Relaxed structures: H4CdCN2OCl2

In H4CdCN2OCl2, one O atom in 4 was replaced by P, S or Se. All runs used one cell of 44 atoms, in which the atoms and the lattice relaxed.

H4CdCN2OCl2 (P-1), relaxed in rVV10:
{"group": "P-1", "cell": {"a": 3.803, "b": 8.078, "c": 9.67, "alpha": 77.39, "beta": 85.96, "gamma": 84.02}, "sites": [["C", "2i", 0.3235, 0.9698, 0.316], ["Cd", "2i", 0.2628, 0.3821, 0.1838], ["Cl", "2i", 0.1922, 0.6983, 0.9899], ["Cl", "2i", 0.2909, 0.4985, 0.6798], ["H", "2i", 0.0795, 0.8559, 0.5051], ["H", "2i", 0.3378, 0.7162, 0.4154], ["H", "2i", 0.3651, 0.9637, 0.866], ["H", "2i", 0.366, 0.1826, 0.7987], ["N", "2i", 0.2282, 0.8364, 0.4163], ["N", "2i", 0.4742, 0.062, 0.7981], ["O", "2i", 0.212, 0.1218, 0.328]]}

P substituting for O in H4CdCN2OCl2 (P-1), 1 in 4, spin-polarized, relaxed in rVV10:
44
Lattice="7.7401 -0.1411 -0.4021 -1.0358 -8.1449 0.324 2.9635 -2.2166 -9.4998" pbc="T T T"
H 8.3 -9.837 -8.432
H 9.232 -3.299 -8.054
H 4.691 -9.907 -8.004
N 9 -2.307 -8.017
Cd 7.538 -6.909 -7.916
Cd 3.684 -6.9 -7.818
H 5.582 -3.432 -7.801
N 5.318 -2.447 -7.695
C 8.441 -1.775 -6.901
Cl 5.733 -5.564 -6.62
C 4.603 -2.039 -6.641
O 7.156 -8.665 -6.473
Cl 1.687 -5.437 -6.384
H 8.34 -3.61 -5.957
P 3.257 -8.437 -5.888
H 4.244 -3.931 -5.874
N 8.124 -2.614 -5.898
N 4.072 -2.925 -5.795
H 7.663 -2.272 -5.051
H 3.587 -2.59 -4.961
H 6.272 -8.12 -4.723
H 1.806 -7.944 -4.209
N 5.718 -7.792 -3.926
H 5.415 -6.819 -3.931
N 1.274 -7.692 -3.372
Cl 8.016 -4.761 -3.411
O 6.531 -1.771 -3.446
H 0.971 -6.727 -3.244
Cl 4.15 -4.821 -3.233
C 5.215 -8.669 -3.025
O 2.471 -1.698 -2.989
C 1.077 -8.633 -2.437
Cd 6.141 -3.593 -2.065
N 4.447 -8.178 -2.026
H 4.185 -7.194 -2.001
Cd 2.328 -3.605 -1.774
H 5.002 -0.679 -1.728
N 0.53 -8.238 -1.256
H 0.144 -7.3 -1.168
H 1.185 -0.804 -0.959
Cl 4.387 -2.542 -0.355
Cl 6.229 -5.779 -0.239
Cl 2.571 -5.725 -0.025
Cl 0.448 -2.643 0.009

S substituting for O in H4CdCN2OCl2 (P-1), 1 in 4, relaxed in rVV10:
44
Lattice="7.6608 0.0787 -0.1589 -1.2613 -8.1702 0.0418 2.5576 -2.4352 -9.5703" pbc="T T T"
Cl 4.962 -8.072 -9.557
Cl 8.723 -8.024 -9.588
H 7.635 -9.942 -8.54
H 5.19 -2.117 -8.366
H 4.37 -3.621 -8.053
H 8.402 -3.35 -8.039
Cd 3.031 -7.054 -7.889
Cd 6.854 -6.964 -7.916
N 8.341 -2.337 -7.942
N 4.492 -2.631 -7.833
Cl 4.992 -5.684 -6.658
Cl 8.781 -5.636 -6.734
C 8.014 -1.802 -6.734
C 4.118 -2.158 -6.635
O 6.844 -8.715 -6.464
S 3.391 -8.774 -6.046
H 3.206 -3.886 -5.989
H 7.621 -3.638 -5.883
N 3.359 -2.891 -5.819
N 7.548 -2.628 -5.781
H 3.083 -2.508 -4.908
H 7.239 -2.25 -4.88
H 6.028 -8.054 -4.734
H 1.736 -8.069 -4.647
N 5.592 -7.682 -3.885
H 5.322 -6.699 -3.89
N 1.264 -7.759 -3.793
H 1.035 -6.773 -3.68
Cl 4.13 -4.716 -3.165
O 6.416 -1.632 -3.225
O 2.381 -1.746 -3.138
C 4.999 -8.54 -3.028
Cl 0.265 -4.738 -3.027
C 0.945 -8.666 -2.862
N 4.298 -8.025 -1.987
H 4.081 -7.03 -1.958
Cd 6.013 -3.452 -1.903
Cd 2.225 -3.567 -1.779
N 0.481 -8.211 -1.663
H 0.216 -7.23 -1.586
H 4.987 -0.481 -1.465
H 1.208 -0.691 -1.131
Cl 4.183 -2.424 -0.26
Cl 0.319 -2.551 -0.107

Se substituting for O in H4CdCN2OCl2 (P-1), 1 in 4, relaxed in rVV10:
44
Lattice="7.7187 0.0862 -0.0959 -1.2772 -8.1932 0.0171 2.498 -2.4563 -9.5898" pbc="T T T"
Cl 4.957 -8.084 -9.596
Cl 8.711 -8.041 -9.575
H 7.553 -9.965 -8.572
H 5.124 -2.244 -8.368
H 4.187 -3.694 -8.135
H 8.329 -3.34 -8.027
Cd 2.971 -7.098 -7.911
Cd 6.828 -6.981 -7.912
N 4.39 -2.73 -7.858
N 8.296 -2.326 -7.922
Cl 4.972 -5.718 -6.659
Cl 8.761 -5.637 -6.723
C 4.031 -2.276 -6.655
C 8.058 -1.789 -6.693
O 6.908 -8.728 -6.45
H 2.967 -3.935 -6.058
Se 3.477 -8.832 -5.997
N 3.225 -2.965 -5.858
H 7.683 -3.625 -5.826
N 7.65 -2.613 -5.713
H 2.961 -2.576 -4.946
H 7.373 -2.232 -4.803
H 1.647 -8.073 -4.664
H 6.131 -8.025 -4.658
H 5.352 -6.682 -3.853
N 1.174 -7.779 -3.806
N 5.642 -7.66 -3.835
H 0.951 -6.793 -3.672
Cl 4.214 -4.67 -3.172
O 2.369 -1.748 -3.129
O 6.543 -1.592 -3.134
C 5.059 -8.529 -2.982
Cl 0.308 -4.723 -3.038
C 0.906 -8.695 -2.868
N 4.306 -8.026 -1.971
H 4.067 -7.036 -1.95
Cd 6.091 -3.448 -1.864
Cd 2.283 -3.579 -1.773
N 0.472 -8.251 -1.652
H 0.201 -7.272 -1.563
H 5.015 -0.472 -1.436
H 1.223 -0.715 -1.096
Cl 4.236 -2.417 -0.247
Cl 0.341 -2.587 -0.103
